Relaxed structures: HfTiO4

A uniaxial stress strained HfTiO4 along [001]. Positive strain is tensile. Indices refer to the conventional cell of the ordered crystal (P2/c). The atoms and the rest of the lattice relaxed, so that the only stress is the imposed one.

HfTiO4 (P2/c), relaxed in PBE (VASP):
{"group": "P2/c", "cell": {"a": 4.772, "b": 5.617, "c": 5.08, "beta": 92.28}, "sites": [["Hf", "2e", 0, 0.1896, 0.75], ["O", "4g", 0.2331, 0.1142, 0.0943], ["O", "4g", 0.2788, 0.3945, 0.5601], ["Ti", "2f", 0.5, 0.3278, 0.25]]}

HfTiO4 (P2/c), -1% uniaxial strain along [001], relaxed in PBE (VASP):
{"group": "P2/c", "cell": {"a": 4.795, "b": 5.621, "c": 5.03, "beta": 92.27}, "sites": [["Hf", "2e", 0, 0.1922, 0.75], ["O", "4g", 0.2335, 0.1129, 0.0943], ["O", "4g", 0.2784, 0.3962, 0.5595], ["Ti", "2f", 0.5, 0.3255, 0.25]]}

HfTiO4 (P2/c), -0.5% uniaxial strain along [001], relaxed in PBE (VASP):
{"group": "P2/c", "cell": {"a": 4.783, "b": 5.619, "c": 5.055, "beta": 92.28}, "sites": [["Hf", "2e", 0, 0.1909, 0.75], ["O", "4g", 0.2333, 0.1136, 0.0943], ["O", "4g", 0.2786, 0.3954, 0.5598], ["Ti", "2f", 0.5, 0.3267, 0.25]]}

HfTiO4 (P2/c), +0.5% uniaxial strain along [001], relaxed in PBE (VASP):
{"group": "P2/c", "cell": {"a": 4.761, "b": 5.614, "c": 5.106, "beta": 92.29}, "sites": [["Hf", "2e", 0, 0.1883, 0.75], ["O", "4g", 0.233, 0.115, 0.0943], ["O", "4g", 0.2791, 0.3937, 0.5604], ["Ti", "2f", 0.5, 0.329, 0.25]]}

HfTiO4 (P2/c), +1% uniaxial strain along [001], relaxed in PBE (VASP):
{"group": "P2/c", "cell": {"a": 4.75, "b": 5.612, "c": 5.131, "beta": 92.29}, "sites": [["Hf", "2e", 0, 0.187, 0.75], ["O", "4g", 0.2328, 0.1157, 0.0942], ["O", "4g", 0.2793, 0.3929, 0.5607], ["Ti", "2f", 0.5, 0.3302, 0.25]]}

HfTiO4 (P2/c), +1% uniaxial strain along [001], other dimensions held, relaxed in PBE (VASP):
{"group": "P2/c", "cell": {"a": 4.772, "b": 5.617, "c": 5.131, "beta": 92.3}, "sites": [["Hf", "2e", 0, 0.1872, 0.75], ["O", "4g", 0.2323, 0.1161, 0.0944], ["O", "4g", 0.2799, 0.3924, 0.5612], ["Ti", "2f", 0.5, 0.33, 0.25]]}
